Relaxed structures: VTaC2

In VTaC2, every C atom was replaced by B or Si. Each began in the structure of VTaC2, and the atoms and the lattice relaxed within its symmetry.

VTaB2 (P-6m2), relaxed in PBE (GPAW):
{"group": "P-6m2", "cell": {"a": 3.758, "c": 4.409}, "sites": [["B", "1c", "1/3", "2/3", 0], ["B", "1f", "2/3", "1/3", 0.5], ["Ta", "1d", "1/3", "2/3", 0.5], ["V", "1e", "2/3", "1/3", 0]]}

VTaSi2 (P-6m2), spin-polarized, relaxed in PBE (GPAW):
{"group": "P-6m2", "cell": {"a": 4.33, "c": 4.905}, "sites": [["Si", "1c", "1/3", "2/3", 0], ["Si", "1f", "2/3", "1/3", 0.5], ["Ta", "1d", "1/3", "2/3", 0.5], ["V", "1e", "2/3", "1/3", 0]]}

VTaB2 (P-6m2), held on the lattice of VTaC2, relaxed in PBEsol (our DFT code):
{"group": "P-6m2", "cell": {"a": 3.578, "c": 4.233}, "sites": [["B", "1c", "1/3", "2/3", 0], ["B", "1f", "2/3", "1/3", 0.5], ["Ta", "1d", "1/3", "2/3", 0.5], ["V", "1e", "2/3", "1/3", 0]]}

VTaB2 (P-6m2), held on the lattice of VTaC2, relaxed in PBE (GPAW):
{"group": "P-6m2", "cell": {"a": 3.612, "c": 4.279}, "sites": [["B", "1c", "1/3", "2/3", 0], ["B", "1f", "2/3", "1/3", 0.5], ["Ta", "1d", "1/3", "2/3", 0.5], ["V", "1e", "2/3", "1/3", 0]]}
